La2Rh2In (Cmce)

La2Rh2In was derived from La2Rh2Ga (Cmce) by replacing Ga by In.

Method
r2SCAN: meta-GGA DFT (VASP), gave the structure
PBEsol: plane-wave DFT (VASP), relaxed for itself
SevenNet-l3i5: machine-learned potential, relaxed for itself

Computing times, on virtual CPUs of a shared AMD EPYC server
Method | k-points | One run
r2SCAN (VASP) | 6×6×4 | 3.7 min on 8 CPUs
PBEsol (VASP) | 6×6×4 | 2.5 min on 4 CPUs
SevenNet-l3i5 | n/a | under 1 s on 1 CPU
One run is the wall time to compute the 10-atom cell from scratch, at fixed geometry with those k-points, plus any analysis of its bands, orbitals and charges, which differs between methods.

The density of states is a broadened average over interpolated bands, and can be 20% or more from the value at the Fermi level itself.

Structure
The crystal is orthorhombic (Cmce). Its primitive cell in JSON:
{"lattice_angstrom": [[3.0508, -5.3792, 0.0], [3.0508, 5.3792, 0.0], [0.0, 0.0, 7.2585]], "species": ["In", "In", "Rh", "Rh", "Rh", "Rh", "La", "La", "La", "La"], "fractional": [[0.5, 0.5, 0.5], [0.0, 0.0, 0.0], [0.3728, 0.1272, 0.75], [0.6272, 0.8728, 0.25], [0.1272, 0.3728, 0.25], [0.8728, 0.6272, 0.75], [0.341, 0.659, 0.9222], [0.659, 0.341, 0.0778], [0.159, 0.841, 0.4222], [0.841, 0.159, 0.5778]]}

Properties
Property | Method and value
Formation energy (eV/atom) | r2SCAN gives −0.783, PBEsol gives −0.676, SevenNet-l3i5 gives −0.745
Volume per atom (Å³) | r2SCAN gives 23.82, PBEsol gives 22.71, SevenNet-l3i5 gives 23.86
Bulk modulus (GPa) | SevenNet-l3i5 gives 74
Density of states within 0.4 eV of E_F (states/eV per atom) | r2SCAN gives 0.72, PBEsol gives 0.76

It has no band gap in r2SCAN, and the states at the Fermi level are mainly Rh d and La d. r2SCAN in the program GPAW has no result, as it didn't converge within the allowed steps.

Stability
At 0 K, SevenNet-l3i5 finds no imaginary vibration in a supercell of 80 atoms.